Relaxed structures: GaAl2BP4

Films of GaAl2BP4 with (11-20) faces were cut to different thicknesses. Each has the bulk's composition, and bare surfaces. Indices refer to the conventional cell of the ordered crystal (P3m1). The in-plane lattice was held at the bulk's, and all atoms relaxed.

GaAl2BP4 (P3m1), relaxed in HSE06 (VASP):
{"group": "P3m1", "cell": {"a": 3.69, "c": 12.34}, "sites": [["Al", "1a", 0, 0, 0.0003], ["Al", "1b", "1/3", "2/3", 0.7374], ["B", "1a", 0, 0, 0.4941], ["Ga", "1b", "1/3", "2/3", 0.2617], ["P", "1a", 0, 0, 0.3334], ["P", "1a", 0, 0, 0.8093], ["P", "1b", "1/3", "2/3", 0.0716], ["P", "1b", "1/3", "2/3", 0.5443]]}

The (11-20) surface of GaAl2BP4 (P3m1), 3.7 Å film, relaxed in HSE06 (VASP):
16
Lattice="12.3309 0 0 0 6.3887 0 0 0 14.8398" pbc="T T F"
P 11.38 3.089 6.203
P 2.18 5.255 6.194
P 8.141 5.208 6.333
Ga 9.258 3.362 7.062
P 5.528 3.492 7.092
Al 0.066 4.942 7.081
B 6.425 5.162 7.152
Al 3.239 3.563 7.297
Al 3.239 0.368 7.543
P 5.528 0.298 7.748
B 6.425 1.968 7.687
Ga 9.258 0.167 7.778
Al 0.066 1.748 7.759
P 8.141 2.014 8.507
P 2.18 2.061 8.646
P 11.38 6.283 8.637

The (11-20) surface of GaAl2BP4 (P3m1), 3.7 Å film, relaxed in PBEsol (VASP):
16
Lattice="12.339 0 0 0 6.3781 0 0 0 14.8398" pbc="T T F"
P 11.381 3.085 6.179
P 2.171 5.255 6.173
P 8.15 5.187 6.331
Ga 9.276 3.348 7.076
P 5.534 3.491 7.093
Al 0.065 4.929 7.098
B 6.435 5.156 7.156
Al 3.234 3.566 7.3
Al 3.234 0.377 7.54
P 5.534 0.302 7.747
Al 0.065 1.74 7.742
B 6.435 1.967 7.683
Ga 9.276 0.159 7.764
P 8.15 1.998 8.509
P 2.171 2.066 8.667
P 11.381 6.274 8.661

The (11-20) surface of GaAl2BP4 (P3m1), 3.7 Å film, relaxed in r2SCAN (VASP):
16
Lattice="12.3457 0 0 0 6.4012 0 0 0 14.8398" pbc="T T F"
P 11.392 3.099 6.211
P 2.18 5.266 6.204
P 8.155 5.212 6.348
Ga 9.274 3.364 7.062
P 5.532 3.501 7.107
Al 0.064 4.955 7.079
B 6.432 5.169 7.156
Al 3.242 3.573 7.298
Al 3.242 0.372 7.542
P 5.532 0.301 7.733
B 6.432 1.969 7.684
Ga 9.274 0.164 7.778
Al 0.064 1.754 7.761
P 8.155 2.011 8.491
P 2.18 2.066 8.636
P 11.392 6.3 8.629

The (11-20) surface of GaAl2BP4 (P3m1), 5.5 Å film, relaxed in HSE06 (VASP):
24
Lattice="12.3309 0 0 0 6.3887 0 0 0 16.6795" pbc="T T F"
P 11.428 3.02 6.201
P 2.352 5.472 6.207
P 8.058 5.418 6.352
P 5.653 3.227 6.665
Ga 9.222 3.466 6.698
Al 0.159 4.983 6.721
Al 3.354 3.517 6.825
B 6.36 5.02 7.085
P 5.554 0.003 8.34
P 2.218 2.126 8.34
P 8.2 2.129 8.34
B 6.207 2.188 8.34
Al 12.122 2.193 8.34
Al 3.079 6.3 8.34
Ga 9.012 6.319 8.34
P 11.416 6.323 8.34
B 6.36 5.02 9.595
Al 3.354 3.517 9.854
P 5.653 3.227 10.015
Ga 9.222 3.466 9.981
Al 0.159 4.983 9.959
P 8.058 5.418 10.328
P 11.428 3.02 10.479
P 2.352 5.472 10.473

The (11-20) surface of GaAl2BP4 (P3m1), 5.5 Å film, relaxed in PBEsol (VASP):
24
Lattice="12.339 0 0 0 6.3781 0 0 0 16.6795" pbc="T T F"
P 11.426 3.008 6.188
P 2.357 5.477 6.191
P 8.06 5.407 6.361
P 5.669 3.226 6.665
Ga 9.233 3.463 6.72
Al 0.166 4.966 6.734
Al 3.361 3.52 6.843
B 6.367 5.011 7.113
P 5.554 0.018 8.34
P 2.201 2.117 8.34
P 8.2 2.113 8.34
B 6.207 2.172 8.34
Al 12.115 2.208 8.34
Al 3.075 6.276 8.34
Ga 9.028 6.294 8.34
P 11.416 6.319 8.34
B 6.367 5.011 9.566
Al 3.361 3.52 9.836
Al 0.166 4.966 9.946
P 5.669 3.226 10.015
Ga 9.233 3.463 9.96
P 8.06 5.407 10.318
P 11.426 3.008 10.492
P 2.357 5.477 10.488

The (11-20) surface of GaAl2BP4 (P3m1), 5.5 Å film, relaxed in r2SCAN (VASP):
24
Lattice="12.3457 0 0 0 6.4012 0 0 0 16.6795" pbc="T T F"
P 11.443 3.038 6.207
P 2.349 5.477 6.213
P 8.074 5.418 6.361
P 5.648 3.239 6.658
Ga 9.241 3.47 6.704
Al 0.153 5.005 6.719
Al 3.35 3.52 6.823
B 6.367 5.024 7.072
P 2.226 2.123 8.34
P 8.215 2.132 8.34
B 6.219 2.204 8.34
Al 12.148 2.2 8.34
Al 3.089 6.31 8.34
Ga 9.028 6.334 8.34
P 11.427 6.347 8.34
P 5.558 6.388 8.34
B 6.367 5.024 9.608
Al 3.35 3.52 9.856
P 5.648 3.239 10.022
Ga 9.241 3.47 9.976
Al 0.153 5.005 9.961
P 8.074 5.418 10.318
P 11.443 3.038 10.472
P 2.349 5.477 10.467

The (11-20) surface of GaAl2BP4 (P3m1), 7.4 Å film, relaxed in HSE06 (VASP):
32
Lattice="12.3309 0 0 0 6.3887 0 0 0 18.5193" pbc="T T F"
P 11.423 3.056 6.144
P 2.373 5.432 6.115
P 8.06 5.388 6.332
Al 0.203 4.968 6.749
Ga 9.229 3.465 6.763
P 5.608 3.306 6.932
Al 3.333 3.568 6.992
B 6.402 5.072 7.182
Al 12.188 2.146 8.179
Al 3.144 6.324 8.171
Ga 9.081 6.356 8.201
P 11.443 6.325 8.299
P 5.587 0.009 8.382
P 2.244 2.093 8.376
P 8.219 2.123 8.369
B 6.226 2.126 8.456
P 5.587 3.204 10.137
P 2.244 5.287 10.143
B 6.226 5.321 10.063
P 11.443 3.131 10.22
P 8.219 5.317 10.15
Al 3.144 3.13 10.349
Ga 9.081 3.161 10.318
Al 12.188 5.34 10.34
B 6.402 1.878 11.337
Al 3.333 0.373 11.527
P 5.608 0.111 11.588
Ga 9.229 0.271 11.757
Al 0.203 1.774 11.77
P 8.06 2.194 12.187
P 2.373 2.238 12.404
P 11.423 6.251 12.375

The (11-20) surface of GaAl2BP4 (P3m1), 7.4 Å film, relaxed in PBEsol (VASP):
32
Lattice="12.339 0 0 0 6.3781 0 0 0 18.5193" pbc="T T F"
P 11.428 3.045 6.13
P 2.378 5.434 6.091
P 8.072 5.373 6.339
Ga 9.25 3.462 6.789
Al 0.215 4.951 6.767
P 5.604 3.316 6.967
Al 3.318 3.579 7.032
B 6.412 5.068 7.196
Al 12.185 2.15 8.177
Al 3.152 6.304 8.163
Ga 9.092 6.337 8.204
P 11.441 6.316 8.302
P 5.596 0.019 8.383
P 2.231 2.075 8.395
P 8.225 2.111 8.375
B 6.236 2.114 8.467
P 5.596 3.209 10.137
P 2.231 5.264 10.124
B 6.236 5.303 10.053
P 8.225 5.3 10.144
P 11.441 3.127 10.217
Ga 9.092 3.148 10.315
Al 12.185 5.339 10.343
Al 3.152 3.115 10.357
B 6.412 1.879 11.323
Al 3.318 0.39 11.487
P 5.604 0.127 11.552
Ga 9.25 0.273 11.73
Al 0.215 1.762 11.752
P 8.072 2.184 12.18
P 2.378 2.245 12.428
P 11.428 6.234 12.389

The (11-20) surface of GaAl2BP4 (P3m1), 7.4 Å film, relaxed in r2SCAN (VASP):
32
Lattice="12.3457 0 0 0 6.4012 0 0 0 18.5193" pbc="T T F"
P 2.366 5.442 6.121
P 11.438 3.067 6.155
P 8.082 5.389 6.349
Al 0.192 4.988 6.742
Ga 9.252 3.47 6.773
P 5.6 3.321 6.93
Al 3.324 3.571 6.978
B 6.408 5.079 7.17
Al 12.211 2.149 8.182
Al 3.148 6.333 8.171
Ga 9.097 6.369 8.21
P 11.457 6.343 8.299
P 5.59 0.003 8.37
P 2.252 2.093 8.37
B 6.238 2.136 8.446
P 8.234 2.124 8.365
P 5.59 3.204 10.149
P 2.252 5.294 10.149
B 6.238 5.337 10.073
P 11.457 3.142 10.22
P 8.234 5.325 10.154
Al 3.148 3.132 10.348
Ga 9.097 3.169 10.309
Al 12.211 5.349 10.337
B 6.408 1.879 11.349
Al 3.324 0.37 11.542
P 5.6 0.121 11.589
Ga 9.252 0.269 11.747
Al 0.192 1.787 11.777
P 8.082 2.189 12.17
P 2.366 2.241 12.398
P 11.438 6.267 12.365

The (11-20) surface of GaAl2BP4 (P3m1), 9.2 Å film, relaxed in HSE06 (VASP):
40
Lattice="12.3309 0 0 0 6.3887 0 0 0 20.3591" pbc="T T F"
P 11.409 3.066 6.114
P 2.396 5.45 6.124
P 8.027 5.418 6.36
Ga 9.21 3.485 6.716
Al 0.209 4.973 6.694
Al 3.345 3.567 6.948
P 5.613 3.31 6.991
B 6.412 5.07 7.268
Al 12.189 2.15 8.152
Al 3.176 6.318 8.202
P 11.438 6.335 8.226
Ga 9.066 6.36 8.235
P 2.238 2.07 8.271
P 8.222 2.128 8.325
P 5.6 0.018 8.494
B 6.239 2.141 8.517
Al 3.183 3.108 10.18
P 5.625 3.114 10.18
P 11.478 3.143 10.18
Ga 9.137 3.207 10.18
P 2.348 5.305 10.18
B 6.211 5.313 10.18
P 8.215 5.348 10.18
Al 12.298 5.327 10.18
B 6.239 2.141 11.842
P 5.6 0.018 11.865
P 8.222 2.128 12.034
P 2.238 2.07 12.088
P 11.438 6.335 12.133
Ga 9.066 6.36 12.124
Al 12.189 2.15 12.207
Al 3.176 6.318 12.157
B 6.412 5.07 13.091
P 5.613 3.31 13.368
Al 3.345 3.567 13.411
Ga 9.21 3.485 13.643
Al 0.209 4.973 13.665
P 8.027 5.418 13.999
P 11.409 3.066 14.245
P 2.396 5.45 14.235

The (11-20) surface of GaAl2BP4 (P3m1), 9.2 Å film, relaxed in PBEsol (VASP):
40
Lattice="12.339 0 0 0 6.3781 0 0 0 20.3591" pbc="T T F"
P 11.411 3.053 6.102
P 2.399 5.457 6.107
P 8.039 5.407 6.369
Ga 9.23 3.483 6.741
Al 0.22 4.953 6.714
P 5.611 3.321 7.023
Al 3.332 3.579 6.982
B 6.424 5.066 7.284
Al 12.184 2.151 8.151
Al 3.186 6.297 8.2
Ga 9.075 6.34 8.243
P 11.434 6.324 8.228
P 2.224 2.054 8.28
P 8.229 2.118 8.33
P 5.61 0.028 8.499
B 6.249 2.129 8.525
Al 3.192 3.096 10.18
P 5.638 3.111 10.18
P 11.475 3.14 10.18
Ga 9.144 3.201 10.18
P 2.349 5.293 10.18
B 6.217 5.304 10.18
P 8.218 5.335 10.18
Al 12.306 5.323 10.18
B 6.249 2.129 11.834
P 5.61 0.028 11.86
P 8.229 2.118 12.029
P 2.224 2.054 12.079
Ga 9.075 6.34 12.116
P 11.434 6.324 12.132
Al 12.184 2.151 12.208
Al 3.186 6.297 12.159
B 6.424 5.066 13.075
P 5.611 3.321 13.336
Al 3.332 3.579 13.377
Ga 9.23 3.483 13.618
Al 0.22 4.953 13.645
P 8.039 5.407 13.99
P 11.411 3.053 14.257
P 2.399 5.457 14.252

The (11-20) surface of GaAl2BP4 (P3m1), 9.2 Å film, relaxed in r2SCAN (VASP):
40
Lattice="12.3457 0 0 0 6.4012 0 0 0 20.3591" pbc="T T F"
P 11.422 3.078 6.123
P 2.39 5.457 6.129
P 8.048 5.42 6.374
Ga 9.23 3.488 6.724
Al 0.2 4.991 6.689
Al 3.338 3.57 6.937
P 5.607 3.323 6.984
B 6.416 5.076 7.253
Al 12.209 2.154 8.154
Al 3.178 6.327 8.202
Ga 9.086 6.375 8.239
P 11.452 6.353 8.227
P 2.243 2.07 8.27
P 8.239 2.131 8.326
P 5.602 0.014 8.482
B 6.251 2.151 8.51
Al 3.182 3.114 10.18
P 5.626 3.113 10.18
Ga 9.153 3.215 10.18
P 11.491 3.151 10.18
P 2.347 5.313 10.18
B 6.228 5.337 10.18
Al 12.31 5.337 10.18
P 8.235 5.358 10.18
B 6.251 2.151 11.849
P 5.602 0.014 11.877
P 8.239 2.131 12.033
P 2.243 2.07 12.089
Ga 9.086 6.375 12.12
P 11.452 6.353 12.132
Al 12.209 2.154 12.206
Al 3.178 6.327 12.157
B 6.416 5.076 13.106
P 5.607 3.323 13.375
Al 3.338 3.57 13.422
Ga 9.23 3.488 13.635
Al 0.2 4.991 13.67
P 8.048 5.42 13.985
P 11.422 3.078 14.237
P 2.39 5.457 14.23
